Relaxed structures: In3GaO6

In In3GaO6, one Ga atom in 4 was replaced by Al, Si or Ge. All runs used one cell of 40 atoms, in which the atoms and the lattice relaxed.

Si substituting for Ga in In3GaO6 (R3), 1 in 4, relaxed in PBE (VASP):
{"group": "R3", "cell": {"a": 10.894, "c": 14.425}, "sites": [["Ga", "9b", 0.1665, 0.832, 0.4807], ["In", "3a", 0, 0, 0.3671], ["In", "3a", 0, 0, 0.642], ["In", "3a", 0, 0, 0.8572], ["In", "9b", 0.0005, 0.4994, 0.8566], ["In", "9b", 0.1671, 0.8287, 0.972], ["In", "9b", 0.1688, 0.338, 0.6957], ["O", "9b", 0.0125, 0.1506, 0.0928], ["O", "9b", 0.0227, 0.6736, 0.0819], ["O", "9b", 0.0252, 0.8359, 0.5782], ["O", "9b", 0.0261, 0.3385, 0.5808], ["O", "9b", 0.1345, 0.1332, 0.2413], ["O", "9b", 0.1498, 0.4764, 0.0831], ["O", "9b", 0.1616, 0.6868, 0.5789], ["O", "9b", 0.1619, 0.0124, 0.7513], ["Si", "3a", 0, 0, 0.154]]}
